Relaxed structures: PbSi5Ge6

In PbSi5Ge6, every Si atom was replaced by Ti, V or Ta. Each began in the structure of PbSi5Ge6, and the atoms and the lattice relaxed within its symmetry.

PbTa5Ge6 (Cmmm), unstable to distortion according to a learned potential, relaxed in PBEsol (GPAW):
{"group": "Cmmm", "cell": {"a": 6.228, "b": 15.62, "c": 4.595}, "sites": [["Ge", "4e", 0.25, 0.25, 0], ["Ge", "8q", 0.201, 0.1137, 0.5], ["Pb", "2a", 0, 0, 0], ["Ta", "2c", 0, 0.5, 0.5], ["Ta", "4i", 0, 0.3896, 0], ["Ta", "4j", 0, 0.2708, 0.5]]}

PbV5Ge6 (C222), held on the lattice of PbSi5Ge6, spin-polarized, relaxed in r2SCAN (VASP):
{"group": "C222", "cell": {"a": 5.66, "b": 16.98, "c": 5.662}, "sites": [["Ge", "4k", 0.25, 0.25, 0.0542], ["Ge", "8l", 0.2325, 0.1196, 0.5347], ["Pb", "2a", 0, 0, 0], ["V", "2c", 0, 0.5, 0.5], ["V", "4g", 0, 0.3725, 0], ["V", "4h", 0, 0.2535, 0.5]]}

PbV5Ge6 (C222), held on the lattice of PbSi5Ge6, spin-polarized, relaxed in PBEsol (GPAW):
{"group": "C222", "cell": {"a": 5.666, "b": 16.998, "c": 5.669}, "sites": [["Ge", "4k", 0.25, 0.25, 0.079], ["Ge", "8l", 0.2445, 0.1221, 0.551], ["Pb", "2a", 0, 0, 0], ["V", "2c", 0, 0.5, 0.5], ["V", "4g", 0, 0.3687, 0], ["V", "4h", 0, 0.2504, 0.5]]}
